Relaxed structures: Ca2PdCuP2

One point defect at a time was put into Ca2PdCuP2: Ca vacancy; O interstitial. The perfect cell has 24 atoms. Its lattice was held, and the atoms relaxed.

Ca2PdCuP2 (P-6m2), relaxed in r2SCAN+D3(BJ):
{"group": "P-6m2", "cell": {"a": 4.014, "c": 8.065}, "sites": [["Ca", "2i", "2/3", "1/3", 0.2513], ["Cu", "1d", "1/3", "2/3", 0.5], ["P", "1b", 0, 0, 0.5], ["P", "1c", "1/3", "2/3", 0], ["Pd", "1a", 0, 0, 0]]}

A neutral Ca vacancy in Ca2PdCuP2 (P-6m2), 24-atom cell, relaxed in r2SCAN:
{"group": "P3m1", "cell": {"a": 8.066, "c": 8.17}, "sites": [["Ca", "1a", 0, 0, 0.7428], ["Ca", "3d", 0.001, 0.5005, 0.2557], ["Ca", "3d", 0.0031, 0.5015, 0.7469], ["Cu", "1b", "1/3", "2/3", 0.5065], ["Cu", "3d", 0.3281, 0.1641, 0.4959], ["P", "1b", "1/3", "2/3", 0.0078], ["P", "1c", "2/3", "1/3", 0.494], ["P", "3d", 0.168, 0.3361, 0.5035], ["P", "3d", 0.3369, 0.1684, 0.9881], ["Pd", "1c", "2/3", "1/3", 0.9973], ["Pd", "3d", 0.1634, 0.3268, 0.01]]}

A neutral Ca vacancy in Ca2PdCuP2 (P-6m2), 24-atom cell, relaxed in PBEsol:
{"group": "P3m1", "cell": {"a": 8.004, "c": 8.096}, "sites": [["Ca", "1a", 0, 0, 0.7419], ["Ca", "3d", 0.0007, 0.5003, 0.2566], ["Ca", "3d", 0.0031, 0.5016, 0.7463], ["Cu", "1b", "1/3", "2/3", 0.5058], ["Cu", "3d", 0.3289, 0.1644, 0.4968], ["P", "1b", "1/3", "2/3", 0.0095], ["P", "1c", "2/3", "1/3", 0.4947], ["P", "3d", 0.1677, 0.3353, 0.5027], ["P", "3d", 0.336, 0.168, 0.9875], ["Pd", "1c", "2/3", "1/3", 0.9979], ["Pd", "3d", 0.1637, 0.3275, 0.0097]]}

A neutral Ca vacancy in Ca2PdCuP2 (P-6m2), 24-atom cell, relaxed in r2SCAN+D3(BJ):
{"group": "P3m1", "cell": {"a": 8.028, "c": 8.065}, "sites": [["Ca", "1b", "1/3", "2/3", 0.7426], ["Ca", "3d", 0.3339, 0.167, 0.256], ["Ca", "3d", 0.337, 0.1685, 0.7468], ["Cu", "1c", "2/3", "1/3", 0.5056], ["Cu", "3d", 0.1693, 0.3386, 0.4951], ["P", "1a", 0, 0, 0.4946], ["P", "1c", "2/3", "1/3", 0.0065], ["P", "3d", 0.1649, 0.3298, 0.9885], ["P", "3d", 0.5011, 0.0022, 0.5022], ["Pd", "1a", 0, 0, 0.9971], ["Pd", "3d", 0.0074, 0.5037, 0.0122]]}

A neutral O interstitial in Ca2PdCuP2 (P-6m2), 24-atom cell, relaxed in r2SCAN:
{"group": "P3m1", "cell": {"a": 8.066, "c": 8.17}, "sites": [["Ca", "1c", "2/3", "1/3", 0.2413], ["Ca", "1c", "2/3", "1/3", 0.7366], ["Ca", "3d", 0.1631, 0.3262, 0.2447], ["Ca", "3d", 0.172, 0.344, 0.7392], ["Cu", "1a", 0, 0, 0.503], ["Cu", "3d", 0.5, 0, 0.491], ["O", "1a", 0, 0, 0.1959], ["P", "1a", 0, 0, 0.9909], ["P", "1b", "1/3", "2/3", 0.491], ["P", "3d", 0.0013, 0.5007, 0.9992], ["P", "3d", 0.3359, 0.168, 0.5001], ["Pd", "1b", "1/3", "2/3", 0.9967], ["Pd", "3d", 0.3333, 0.1666, 0.974]]}

A neutral O interstitial in Ca2PdCuP2 (P-6m2), 24-atom cell, relaxed in PBEsol:
{"group": "P3m1", "cell": {"a": 8.004, "c": 8.096}, "sites": [["Ca", "1c", "2/3", "1/3", 0.2417], ["Ca", "1c", "2/3", "1/3", 0.7362], ["Ca", "3d", 0.1631, 0.3263, 0.2444], ["Ca", "3d", 0.1721, 0.3443, 0.7389], ["Cu", "1a", 0, 0, 0.5035], ["Cu", "3d", 0.0001, 0.5001, 0.4902], ["O", "1a", 0, 0, 0.1977], ["P", "1a", 0, 0, 0.9895], ["P", "1b", "1/3", "2/3", 0.4902], ["P", "3d", 0.0014, 0.5007, 0.0006], ["P", "3d", 0.3357, 0.1679, 0.5008], ["Pd", "1b", "1/3", "2/3", 0.996], ["Pd", "3d", 0.334, 0.167, 0.9735]]}

A neutral O interstitial in Ca2PdCuP2 (P-6m2), 24-atom cell, relaxed in r2SCAN+D3(BJ):
{"group": "P3m1", "cell": {"a": 8.028, "c": 8.065}, "sites": [["Ca", "1c", "2/3", "1/3", 0.2419], ["Ca", "1c", "2/3", "1/3", 0.7367], ["Ca", "3d", 0.1634, 0.3269, 0.2449], ["Ca", "3d", 0.172, 0.3441, 0.7386], ["Cu", "1a", 0, 0, 0.5027], ["Cu", "3d", 0.5, 0.0001, 0.4906], ["O", "1a", 0, 0, 0.1975], ["P", "1a", 0, 0, 0.99], ["P", "1b", "1/3", "2/3", 0.4904], ["P", "3d", 0.0013, 0.5007, 0], ["P", "3d", 0.336, 0.168, 0.5004], ["Pd", "1b", "1/3", "2/3", 0.9965], ["Pd", "3d", 0.3334, 0.1667, 0.9736]]}
